Relaxed structures: Al2AsSb

One point defect at a time was put into Al2AsSb: Sb-on-Al antisite (site 4 of 6); Al vacancy (site 5 of 6); As-on-Sb antisite (site 3 of 3). The perfect cell has 24 atoms. Its lattice was held, and the atoms relaxed.

Al2AsSb (P1), relaxed in PBEsol (GPAW):
24
Lattice="-2.418 -4.1883 6.83 2.418 -4.1883 -6.83 8.4631 2.0941 6.8299" pbc="T T T"
Al 4.017 -4.189 -1.131
Sb 6.5 -4.187 -0.271
Al 10.726 -2.094 -0.042
Sb 2.358 -4.189 0.87
Sb 2.358 0 0.87
Al 6.888 -2.093 1.26
As 9.234 -2.094 1.999
Al 2.98 -6.283 2.316
Al 2.98 -2.094 2.316
As 5.317 -6.282 3.169
As 5.317 -2.093 3.169
Al 9.566 -4.189 3.36
Sb 1.181 -6.283 4.217
Sb 1.181 -2.095 4.217
Al 5.73 -4.188 4.487
Al 5.73 0.001 4.487
As 8.043 -4.189 5.378
As 8.043 0 5.378
Al 1.599 -4.189 5.699
Sb 4.082 -4.187 6.559
Al 8.308 -2.094 6.788
Al 4.47 -2.093 8.09
As 6.816 -2.094 8.829
Al 7.148 -4.189 10.19

A neutral Sb-on-Al antisite (site 4 of 6) in Al2AsSb (P1), 24-atom cell, relaxed in PBEsol (GPAW):
24
Lattice="-2.418 -4.1883 6.83 2.418 -4.1883 -6.83 8.4631 2.0941 6.8299" pbc="T T T"
Sb 3.83 -4.201 -0.767
Sb 6.642 -4.19 -0.291
Al 6.934 -2.07 1.213
Sb 1.944 -4.183 1.5
As 9.263 -2.086 1.971
Al 3.063 -6.412 2.289
Al 3.09 -1.964 2.278
As 5.391 -2.09 3.134
As 5.348 -6.279 3.166
Al 9.545 -4.189 3.309
Sb 1.199 -6.32 4.132
Sb 1.199 -2.074 4.109
Al 5.802 -0.004 4.425
Al 5.766 -4.178 4.465
As 8.072 -4.184 5.359
As 8.082 -0.001 5.376
Al 1.646 -4.191 5.563
Sb 4.088 -4.18 6.506
Al 8.293 -6.276 6.754
Al 8.225 -2.099 6.775
Sb -0.037 -4.185 7.546
Al 4.448 -2.112 8.07
As 6.763 -2.107 8.821
Al 7.142 -4.192 10.161

A neutral Al vacancy (site 5 of 6) in Al2AsSb (P1), 24-atom cell, relaxed in PBEsol (GPAW):
23
Lattice="-2.418 -4.1883 6.83 2.418 -4.1883 -6.83 8.4631 2.0941 6.8299" pbc="T T T"
Al 4.152 -4.098 -1.022
Al 10.7 -2.119 -0.079
Sb 6.635 -3.788 -0.036
Sb 2.356 -0.034 0.83
Sb 2.339 -4.154 0.879
As 9.095 -2.16 1.853
Al 2.996 -6.295 2.291
Al 3.021 -2.078 2.394
As 5.32 -6.278 3.15
As 5.343 -2.08 3.153
Al 9.543 -4.158 3.317
Al 9.466 -0.089 3.252
Sb 1.142 -6.322 4.165
Sb 1.203 -2.036 4.313
Al 5.676 -4.172 4.492
Al 5.67 0.002 4.511
As 8.024 -4.209 5.34
As 8.027 -0.019 5.327
Al 1.694 -4.239 5.702
Sb 4.151 -4.489 6.717
Al 8.287 -2.111 6.738
Al 4.446 -2.071 8.02
As 6.814 -2.109 8.802

A neutral As-on-Sb antisite (site 3 of 3) in Al2AsSb (P1), 24-atom cell, relaxed in PBEsol (GPAW):
24
Lattice="-2.418 -4.1883 6.83 2.418 -4.1883 -6.83 8.4631 2.0941 6.8299" pbc="T T T"
Al 4.005 -4.091 -1.197
Sb 6.498 -4.169 -0.276
Al 10.738 -2.099 -0.037
Sb 2.368 -4.189 0.86
Sb 2.372 0.001 0.862
Al 6.913 -2.08 1.274
As 9.269 -2.076 2.02
Al 2.976 -2.094 2.318
Al 2.882 -6.282 2.39
As 5.265 -6.282 3.177
As 5.322 -2.093 3.171
Al -1.196 -6.278 3.401
Al 9.572 -4.194 3.355
As 1.179 -6.284 4.217
Sb 1.187 -2.095 4.233
Al 5.731 -4.191 4.49
Al 5.75 0.004 4.485
As 8.047 -4.19 5.38
As 8.078 0.002 5.37
Al 1.572 -4.288 5.626
Sb 4.051 -4.206 6.54
Al 8.307 -2.09 6.794
Al 4.422 -2.105 8.086
As 6.801 -2.113 8.835
